Tetragonal ScPd2Ni from first principles

The starting structure is a calculated one from the Alexandria database (agm002354263).

We optimised the atoms and lattice with plane-wave PBEsol in our DFT code, keeping the symmetry. We then ran r2SCAN (VASP) and MGGAC (VASP) on the result. For comparison we relaxed it with the machine-learned potential MACE-MPA-0.

Computing times, on virtual CPUs of a shared AMD EPYC server
Method | k-points | One run
PBEsol (our DFT code) | 9×9×10 | 27 s on 1 CPU
r2SCAN (VASP) | 9×9×10 | not given
MGGAC (VASP) | 9×9×10 | not given
HSE06 (our DFT code) | 9×9×10 | 52 s on 8 CPUs
HSE12s (our DFT code) | 9×9×10 | 48 s on 8 CPUs
MACE-MPA-0 | n/a | under 1 s on 1 CPU
One run is the wall time to compute the 4-atom cell from scratch, at fixed geometry with those k-points, plus any analysis of its bands, orbitals and charges, which differs between methods.

MGGAC is a meta-GGA whose exchange comes from a model hole and depends on the kinetic energy density alone. The density of states is a broadened average over interpolated bands, and can be 20% or more from the value at the Fermi level itself. Bulk ScPd2Ni was computed with parallel spins. At its relaxed geometry under PBEsol, the lower of two antiparallel starts ends within 15 meV per magnetic atom, so the true order is left open.

The crystal is tetragonal (P4/mmm). Its primitive cell in POSCAR format:
ScPd2Ni
1.0
3.9054 0 0
0 3.9054 0
0 0 3.7585
Sc Ni Pd
1 1 2
Direct
0 0 0
0.5 0.5 0
0 0.5 0.5
0.5 0 0.5

Property | Method and value
Formation energy (eV/atom) | PBEsol gives −0.692, MACE-MPA-0 gives −0.681
Bulk modulus (GPa) | PBEsol gives 166, MACE-MPA-0 gives 139
Density of states within 0.4 eV of E_F (states/eV per atom) | PBEsol gives 0.91, r2SCAN gives 0.67, MGGAC gives 0.62
Shear modulus (GPa) | PBEsol gives 74, MACE-MPA-0 gives 63

The hybrid HSE12s in our DFT code disagrees on the density of states within 0.4 eV of E_F, giving 0.36 states/eV per atom.

At 0 K, PBEsol finds no imaginary vibration at the zone centre.